Relaxed structures: PtPdS4

One point defect at a time was put into PtPdS4: S vacancy (next to 2 Pd and 1 S); S vacancy (next to 2 Pt and 1 S); Pt-on-Pd antisite. The perfect cell has 24 atoms. Its lattice was held, and the atoms relaxed.

A neutral S vacancy (next to 2 Pd and 1 S) in PtPdS4 (P21/c), 24-atom cell, relaxed in r2SCAN+rVV10:
23
Lattice="-0.1651 5.4495 5.536 -0.1651 -5.4495 5.536 7.6226 0 5.2976" pbc="T T T"
S 0.452 -0.574 3.49
S 4.372 -0.611 4.754
Pd -0.045 -5.378 5.6
S 3.072 0.557 5.972
S 0.399 3.303 6.218
S 6.963 0.579 7.442
S 4.286 -2.175 7.519
S 4.312 3.285 7.513
Pd 7.495 -2.684 8.14
Pt 3.664 -0.028 8.13
Pd 7.5 2.719 8.069
S 2.976 -3.337 8.734
S 3.016 2.111 8.732
S 0.335 -0.559 8.913
S 6.882 2.141 10.212
S 4.24 -0.621 10.289
S 7.163 -2.994 10.52
Pt 3.573 -2.76 10.891
Pd 7.217 -0.073 10.856
Pt 3.563 2.696 10.895
S 2.918 0.552 11.497
S 6.687 0.586 13.071
Pt 3.477 -0.027 13.66

A neutral S vacancy (next to 2 Pd and 1 S) in PtPdS4 (P21/c), 24-atom cell, relaxed in rVV10:
23
Lattice="-0.1128 5.5487 5.6313 -0.1128 -5.5487 5.6313 7.7127 0 5.4634" pbc="T T T"
S 0.497 -0.585 3.546
S 4.449 -0.622 4.873
Pd 0.015 -5.474 5.687
S 3.13 0.566 6.118
S 0.483 3.362 6.313
S 4.387 -2.215 7.682
S 7.073 0.595 7.651
S 4.421 3.343 7.678
Pt 3.756 -0.029 8.308
Pd 7.618 2.776 8.285
Pd 7.619 -2.738 8.352
S 3.062 -3.397 8.929
S 3.103 2.152 8.925
S 0.433 -0.569 9.051
S 4.373 -0.632 10.501
S 7.009 2.194 10.478
S 7.26 -3.077 10.749
Pt 3.701 -2.812 11.117
Pd 7.361 -0.066 11.127
Pt 3.682 2.746 11.121
S 3.028 0.561 11.739
S 6.846 0.595 13.376
Pt 3.626 -0.027 13.935

A neutral S vacancy (next to 2 Pt and 1 S) in PtPdS4 (P21/c), 24-atom cell, relaxed in r2SCAN+rVV10:
23
Lattice="-0.1651 5.4495 5.536 -0.1651 -5.4495 5.536 7.6226 0 5.2976" pbc="T T T"
S 0.524 -0.532 3.377
S 4.438 -0.63 4.852
S 3.139 0.58 5.989
S 0.408 -2.13 6.132
S 0.445 3.331 6.151
S 6.927 0.607 7.423
S 4.289 3.315 7.577
S 4.134 -2.343 7.718
Pd 7.481 -2.675 8.038
Pt 3.576 -0.077 8.199
S 3.005 2.096 8.805
S 0.346 -0.519 8.907
S 6.794 -3.259 10.178
S 6.857 2.199 10.181
S 4.219 -0.599 10.324
Pd 7.434 -5.414 10.81
Pd 7.43 0.033 10.813
Pt 3.695 -2.733 11.003
Pt 3.574 2.68 10.964
S 2.968 0.571 11.612
S 6.725 0.604 12.953
Pd 7.37 -2.685 13.577
Pt 3.659 -0.007 13.717

A neutral S vacancy (next to 2 Pt and 1 S) in PtPdS4 (P21/c), 24-atom cell, relaxed in rVV10:
23
Lattice="-0.1128 5.5487 5.6313 -0.1128 -5.5487 5.6313 7.7127 0 5.4634" pbc="T T T"
S 0.584 -0.538 3.421
S 4.508 -0.633 4.977
S 3.179 0.586 6.134
S 0.486 -2.172 6.226
S 0.528 3.386 6.236
S 7.036 0.611 7.63
S 4.382 3.367 7.741
S 4.252 -2.359 7.88
Pd 7.615 -2.725 8.246
Pt 3.656 -0.076 8.381
S 0.448 -0.531 9.043
S 3.091 2.139 9.01
S 6.932 -3.318 10.432
S 6.988 2.238 10.437
S 4.325 -0.622 10.539
Pd 7.591 -5.515 11.066
Pd 7.584 0.032 11.07
Pt 3.78 -2.792 11.224
Pt 3.697 2.737 11.203
S 3.081 0.592 11.874
S 6.88 0.613 13.257
Pd 7.538 -2.738 13.881
Pt 3.799 -0.007 14.009

A neutral Pt-on-Pd antisite in PtPdS4 (P21/c), 24-atom cell, relaxed in r2SCAN+rVV10:
24
Lattice="-0.1651 5.4495 5.536 -0.1651 -5.4495 5.536 7.6226 0 5.2976" pbc="T T T"
Pd 0 0 0
Pt 3.811 0 2.649
Pd -0.083 -2.725 2.768
Pt -0.083 2.725 2.768
S 0.541 -0.577 3.407
S 4.378 -0.588 4.807
Pt 3.729 -2.725 5.417
Pt 3.729 2.725 5.417
Pd -0.165 0 5.536
S 3.083 0.587 6.024
S 0.438 -2.16 6.178
S 0.448 3.297 6.169
S 6.952 0.577 7.442
S 4.311 -2.132 7.571
S 4.271 3.308 7.579
Pt 3.646 0 8.185
S 3.021 -3.308 8.79
S 2.981 2.132 8.798
S 0.34 -0.577 8.928
S 6.844 -3.297 10.201
S 6.854 2.16 10.191
S 4.209 -0.587 10.345
S 2.915 0.588 11.563
S 6.751 0.577 12.963

A neutral Pt-on-Pd antisite in PtPdS4 (P21/c), 24-atom cell, relaxed in rVV10:
24
Lattice="-0.1128 5.5487 5.6313 -0.1128 -5.5487 5.6313 7.7127 0 5.4634" pbc="T T T"
Pd 0 0 0
Pt 3.856 0 2.732
Pd -0.056 -2.774 2.816
Pt -0.056 2.774 2.816
S 0.584 -0.587 3.457
S 4.458 -0.599 4.922
Pt 3.8 -2.774 5.547
Pt 3.8 2.774 5.547
Pd -0.113 0 5.631
S 3.145 0.597 6.17
S 0.506 -2.201 6.275
S 0.52 3.358 6.267
S 4.416 -2.172 7.735
S 7.05 0.588 7.654
S 4.38 3.368 7.742
Pt 3.744 0 8.363
S 3.108 -3.368 8.984
S 3.071 2.172 8.991
S 0.437 -0.588 9.072
S 6.968 -3.358 10.459
S 6.981 2.201 10.451
S 4.342 -0.597 10.556
S 3.029 0.599 11.804
S 6.903 0.587 13.269
